Relaxed structures: In2GaN3

One point defect at a time was put into In2GaN3: N vacancy (next to 1 Ga and 3 In); Ga vacancy. The perfect cell has 36 atoms. Its lattice was held, and the atoms relaxed.

In2GaN3 (P31m), relaxed in r2SCAN (VASP):
{"group": "P31m", "cell": {"a": 5.935, "c": 5.562}, "sites": [["Ga", "2b", "1/3", "2/3", 0.9969], ["In", "1a", 0, 0, 0], ["In", "3c", 0, 0.6585, 0.4987], ["N", "1a", 0, 0, 0.6122], ["N", "2b", "1/3", "2/3", 0.6481], ["N", "3c", 0, 0.6404, 0.1072]]}

In2GaN3 (P31m), relaxed in PBEsol (VASP):
{"group": "P31m", "cell": {"a": 5.915, "c": 5.552}, "sites": [["Ga", "2b", "1/3", "2/3", 0.997], ["In", "1a", 0, 0, 0], ["In", "3c", 0, 0.6585, 0.4982], ["N", "1a", 0, 0, 0.6127], ["N", "2b", "1/3", "2/3", 0.6485], ["N", "3c", 0, 0.6405, 0.1073]]}

A neutral N vacancy (next to 1 Ga and 3 In) in In2GaN3 (P31m), 36-atom cell, relaxed in r2SCAN (VASP):
{"group": "R3", "cell": {"a": 10.28, "c": 16.687}, "sites": [["Ga", "3a", 0, 0, 0.003], ["Ga", "3a", 0, 0, 0.3351], ["Ga", "3a", 0, 0, 0.6552], ["Ga", "9b", 0.0015, 0.6675, 0.668], ["In", "9b", 0.0015, 0.3343, 0.6667], ["In", "9b", 0.2027, 0.105, 0.8331], ["In", "9b", 0.2182, 0.773, 0.1652], ["In", "9b", 0.2193, 0.7728, 0.8352], ["N", "3a", 0, 0, 0.1192], ["N", "3a", 0, 0, 0.4516], ["N", "9b", 0.0052, 0.3376, 0.4632], ["N", "9b", 0.0059, 0.6673, 0.4513], ["N", "9b", 0.2122, 0.1194, 0.9646], ["N", "9b", 0.2128, 0.7599, 0.9659], ["N", "9b", 0.2132, 0.1197, 0.6308]]}

A neutral N vacancy (next to 1 Ga and 3 In) in In2GaN3 (P31m), 36-atom cell, relaxed in PBEsol (VASP):
{"group": "R3", "cell": {"a": 10.245, "c": 16.657}, "sites": [["Ga", "3a", 0, 0, 0.003], ["Ga", "3a", 0, 0, 0.335], ["Ga", "3a", 0, 0, 0.6555], ["Ga", "9b", 0.0014, 0.6674, 0.6679], ["In", "9b", 0.0016, 0.3344, 0.6666], ["In", "9b", 0.2024, 0.1048, 0.8331], ["In", "9b", 0.2183, 0.7731, 0.1655], ["In", "9b", 0.2193, 0.7728, 0.8354], ["N", "3a", 0, 0, 0.119], ["N", "3a", 0, 0, 0.4515], ["N", "9b", 0.0053, 0.3376, 0.463], ["N", "9b", 0.0059, 0.6674, 0.4512], ["N", "9b", 0.2121, 0.1194, 0.9645], ["N", "9b", 0.2128, 0.7599, 0.9658], ["N", "9b", 0.2133, 0.1197, 0.631]]}

A neutral Ga vacancy in In2GaN3 (P31m), 36-atom cell, spin-polarized, relaxed in r2SCAN (VASP):
{"group": "R3", "cell": {"a": 10.28, "c": 16.687}, "sites": [["Ga", "3a", 0, 0, 0.0008], ["Ga", "3a", 0, 0, 0.3347], ["Ga", "9b", 0.0028, 0.6597, 0.6692], ["In", "9b", 0.006, 0.3357, 0.6685], ["In", "9b", 0.2174, 0.1143, 0.8315], ["In", "9b", 0.2191, 0.1126, 0.1688], ["In", "9b", 0.2193, 0.1131, 0.4992], ["N", "3a", 0, 0, 0.1178], ["N", "3a", 0, 0, 0.4515], ["N", "3a", 0, 0, 0.7863], ["N", "9b", 0.0001, 0.3326, 0.7968], ["N", "9b", 0.0004, 0.6694, 0.1178], ["N", "9b", 0.1921, 0.7782, 0.2923], ["N", "9b", 0.2123, 0.1207, 0.9639], ["N", "9b", 0.2134, 0.1153, 0.299]]}

A neutral Ga vacancy in In2GaN3 (P31m), 36-atom cell, spin-polarized, relaxed in PBEsol (VASP):
{"group": "R3", "cell": {"a": 10.245, "c": 16.657}, "sites": [["Ga", "3a", 0, 0, 0.0002], ["Ga", "3a", 0, 0, 0.3342], ["Ga", "9b", 0.0009, 0.6608, 0.6682], ["In", "9b", 0.0005, 0.3374, 0.3342], ["In", "9b", 0.2162, 0.7725, 0.4994], ["In", "9b", 0.219, 0.1127, 0.1683], ["In", "9b", 0.2193, 0.113, 0.5004], ["N", "3a", 0, 0, 0.117], ["N", "3a", 0, 0, 0.4508], ["N", "3a", 0, 0, 0.7956], ["N", "9b", 0.0002, 0.3339, 0.4624], ["N", "9b", 0.001, 0.6699, 0.117], ["N", "9b", 0.1939, 0.7761, 0.2925], ["N", "9b", 0.2127, 0.7589, 0.6308], ["N", "9b", 0.2132, 0.1153, 0.2982]]}
